Relaxed structures: RuPt2CuAl2

One point defect at a time was put into RuPt2CuAl2: Cu vacancy; Ru vacancy; Al interstitial. The perfect cell has 24 atoms. Its lattice was held, and the atoms relaxed.

RuPt2CuAl2 (P-4m2), relaxed in r2SCAN:
{"group": "P-4m2", "cell": {"a": 4.07, "c": 6.013}, "sites": [["Al", "1c", 0.5, 0.5, 0.5], ["Al", "1d", 0, 0, 0.5], ["Cu", "1a", 0, 0, 0], ["Pt", "2g", 0, 0.5, 0.2575], ["Ru", "1b", 0.5, 0.5, 0]]}

RuPt2CuAl2 (P-4m2), relaxed in PBEsol:
{"group": "P-4m2", "cell": {"a": 4.079, "c": 5.931}, "sites": [["Al", "1c", 0.5, 0.5, 0.5], ["Al", "1d", 0, 0, 0.5], ["Cu", "1a", 0, 0, 0], ["Pt", "2g", 0, 0.5, 0.2558], ["Ru", "1b", 0.5, 0.5, 0]]}

A neutral Cu vacancy in RuPt2CuAl2 (P-4m2), 24-atom cell, relaxed in r2SCAN:
{"group": "I-4m2", "cell": {"a": 8.139, "c": 12.026}, "sites": [["Al", "2c", 0, 0.5, 0.25], ["Al", "2d", 0, 0.5, 0.75], ["Al", "4e", 0, 0, 0.2408], ["Al", "8h", 0.2482, 0.2518, 0.25], ["Cu", "2b", 0, 0, 0.5], ["Cu", "4f", 0, 0.5, 0.5092], ["Pt", "8i", 0, 0.2448, 0.6326], ["Pt", "8i", 0, 0.2535, 0.1225], ["Ru", "8g", 0.246, 0.246, 0.5]]}

A neutral Cu vacancy in RuPt2CuAl2 (P-4m2), 24-atom cell, relaxed in PBEsol:
{"group": "I-4m2", "cell": {"a": 8.158, "c": 11.861}, "sites": [["Al", "2c", 0, 0.5, 0.25], ["Al", "2d", 0, 0.5, 0.75], ["Al", "4e", 0, 0, 0.2619], ["Al", "8h", 0.2472, 0.2528, 0.75], ["Cu", "2a", 0, 0, 0], ["Cu", "4f", 0, 0.5, 0.0115], ["Pt", "8i", 0, 0.2434, 0.1331], ["Pt", "8i", 0, 0.2542, 0.6201], ["Ru", "8g", 0.2449, 0.2449, 0]]}

A neutral Ru vacancy in RuPt2CuAl2 (P-4m2), 24-atom cell, relaxed in r2SCAN:
{"group": "I-4m2", "cell": {"a": 8.139, "c": 12.026}, "sites": [["Al", "2a", 0, 0, 0], ["Al", "2b", 0, 0, 0.5], ["Al", "4f", 0, 0.5, 0.5032], ["Al", "8g", 0.248, 0.248, 0], ["Cu", "8h", 0.2484, 0.2516, 0.25], ["Pt", "8i", 0, 0.2444, 0.6192], ["Pt", "8i", 0, 0.2518, 0.1206], ["Ru", "2c", 0, 0.5, 0.25], ["Ru", "4e", 0, 0, 0.2439]]}

A neutral Ru vacancy in RuPt2CuAl2 (P-4m2), 24-atom cell, relaxed in PBEsol:
{"group": "I-4m2", "cell": {"a": 8.158, "c": 11.861}, "sites": [["Al", "2c", 0, 0.5, 0.25], ["Al", "2d", 0, 0.5, 0.75], ["Al", "4e", 0, 0, 0.2442], ["Al", "8h", 0.2491, 0.2509, 0.25], ["Cu", "8g", 0.2474, 0.2474, 0.5], ["Pt", "8i", 0, 0.2472, 0.3706], ["Pt", "8i", 0, 0.256, 0.871], ["Ru", "2b", 0, 0, 0.5], ["Ru", "4f", 0, 0.5, 0.0077]]}

A neutral Al interstitial in RuPt2CuAl2 (P-4m2), 24-atom cell, relaxed in r2SCAN:
25
Lattice="0 8.139 0 -8.139 0 0 4.0695 4.0695 6.0132" pbc="T T T"
Ru -6.104 8.277 1.439
Pt -4.062 2.078 1.481
Pt -0.007 2.078 1.481
Pt -4.064 6.203 1.5
Pt -0.005 6.203 1.5
Al -4.042 4.163 2.919
Al -0.028 4.163 2.919
Al -2.035 6.123 2.949
Al -6.104 2.203 3
Al -2.035 2.15 2.95
Al -6.104 6.144 2.981
Al -4.026 8.191 2.987
Al -0.044 8.191 2.987
Pt 2.035 8.245 4.349
Pt -2.035 4.123 4.441
Pt 2.035 4.18 4.39
Pt -2.035 8.207 4.376
Cu 0.082 4.112 5.911
Cu 3.988 4.112 5.911
Al -2.035 6.244 5.89
Ru 2.035 6.258 5.974
Cu -4.09 8.25 5.967
Cu 0.021 8.25 5.967
Ru -2.035 10.136 5.968
Ru 2.035 10.253 5.978

A neutral Al interstitial in RuPt2CuAl2 (P-4m2), 24-atom cell, relaxed in PBEsol:
25
Lattice="0 8.1578 0 -8.1578 0 0 4.0789 4.0789 5.9306" pbc="T T T"
Ru -6.118 8.29 1.404
Pt -4.081 2.068 1.454
Pt 0.002 2.068 1.454
Pt -4.081 6.229 1.47
Pt 0.002 6.229 1.47
Al -2.039 2.157 2.907
Al -4.053 4.169 2.868
Al -0.026 4.169 2.868
Al -2.039 6.132 2.892
Al -6.118 6.162 2.945
Al 2.039 2.208 2.971
Al -4.037 8.212 2.96
Al -0.041 8.212 2.96
Pt 2.039 4.196 4.336
Pt -2.039 8.22 4.322
Pt 2.039 8.264 4.307
Pt -2.039 4.14 4.385
Cu 0.083 4.119 5.821
Cu 3.996 4.119 5.821
Al -2.039 6.265 5.813
Ru 2.039 6.267 5.895
Cu 0.024 8.27 5.896
Cu 4.055 8.27 5.896
Ru -2.039 10.161 5.88
Ru 2.039 10.285 5.895
